Relaxed structures: TaAu

In TaAu, every Ta atom was replaced by Ti or Mo. Each began in the structure of TaAu, and the atoms and the lattice relaxed within its symmetry.

TaAu (Pmmn), relaxed in vdW-DF-cx (VASP):
{"group": "Pmmn", "origin": 2, "cell": {"a": 3.126, "b": 3.691, "c": 5.995}, "sites": [["Au", "2a", 0.25, 0.25, 0.3747], ["Ta", "2a", 0.25, 0.25, 0.8692]]}

TaAu (Pmmn), relaxed in rMS-RPBEl (VASP):
{"group": "Pmmn", "origin": 2, "cell": {"a": 3.136, "b": 3.683, "c": 5.992}, "sites": [["Au", "2a", 0.25, 0.25, 0.3752], ["Ta", "2a", 0.25, 0.25, 0.8688]]}

TiAu (started in P4/nmm), relaxed in vdW-DF-cx (VASP):
{"group": "Pmmn", "origin": 2, "cell": {"a": 3.308, "b": 3.312, "c": 6.031}, "sites": [["Au", "2a", 0.25, 0.25, 0.3607], ["Ti", "2a", 0.25, 0.25, 0.8651]]}

TiAu (started in P4/nmm), relaxed in rMS-RPBEl (VASP):
{"group": "Pmmn", "origin": 2, "cell": {"a": 3.321, "b": 3.327, "c": 6.068}, "sites": [["Au", "2a", 0.25, 0.25, 0.3631], ["Ti", "2a", 0.25, 0.25, 0.8627]]}

MoAu (Pmmn), unstable to distortion according to a learned potential, relaxed in r2SCAN (our DFT code):
{"group": "Pmmn", "origin": 2, "cell": {"a": 3.323, "b": 3.324, "c": 5.994}, "sites": [["Au", "2a", 0.25, 0.25, 0.6249], ["Mo", "2a", 0.25, 0.25, 0.1071]]}

MoAu (started in Pmmn), unstable to distortion according to a learned potential, relaxed in PBEsol (our DFT code):
{"group": "P4/nmm", "origin": 2, "cell": {"a": 3.309, "c": 5.911}, "sites": [["Au", "2c", 0.25, 0.25, 0.3759], ["Mo", "2c", 0.25, 0.25, 0.8916]]}

MoAu (Pmmn), unstable to distortion according to a learned potential, relaxed in vdW-DF-cx (VASP):
{"group": "Pmmn", "origin": 2, "cell": {"a": 3.31, "b": 3.32, "c": 5.931}, "sites": [["Au", "2a", 0.25, 0.25, 0.3756], ["Mo", "2a", 0.25, 0.25, 0.8917]]}

MoAu (Pmmn), unstable to distortion according to a learned potential, relaxed in rMS-RPBEl (VASP):
{"group": "Pmmn", "origin": 2, "cell": {"a": 3.321, "b": 3.325, "c": 5.916}, "sites": [["Au", "2a", 0.25, 0.25, 0.3767], ["Mo", "2a", 0.25, 0.25, 0.8897]]}

MoAu (Pmmn), held on the lattice of TaAu, relaxed in vdW-DF-cx (VASP):
{"group": "Pmmn", "origin": 2, "cell": {"a": 3.126, "b": 3.691, "c": 5.995}, "sites": [["Au", "2a", 0.25, 0.25, 0.3735], ["Mo", "2a", 0.25, 0.25, 0.8991]]}

MoAu (Pmmn), held on the lattice of TaAu, relaxed in rMS-RPBEl (VASP):
{"group": "Pmmn", "origin": 2, "cell": {"a": 3.136, "b": 3.683, "c": 5.992}, "sites": [["Au", "2a", 0.25, 0.25, 0.3746], ["Mo", "2a", 0.25, 0.25, 0.8967]]}
